Relaxed structures: PtPdSi

In PtPdSi, every Pd atom was replaced by Co, Ni, Ge or Ir. Each began in the structure of PtPdSi, and the atoms and the lattice relaxed within its symmetry.

PtGeSi (I-4m2), unstable to distortion according to a learned potential, relaxed in PBEsol (VASP):
{"group": "I-4m2", "cell": {"a": 3.85, "c": 6.762}, "sites": [["Ge", "2c", 0, 0.5, 0.25], ["Pt", "2d", 0, 0.5, 0.75], ["Si", "2a", 0, 0, 0]]}

PtNiSi (I-4m2), held on the lattice of PtPdSi, spin-polarized, relaxed in PBEsol (VASP):
{"group": "I-4m2", "cell": {"a": 4.034, "c": 5.588}, "sites": [["Ni", "2c", 0, 0.5, 0.25], ["Pt", "2d", 0, 0.5, 0.75], ["Si", "2a", 0, 0, 0]]}
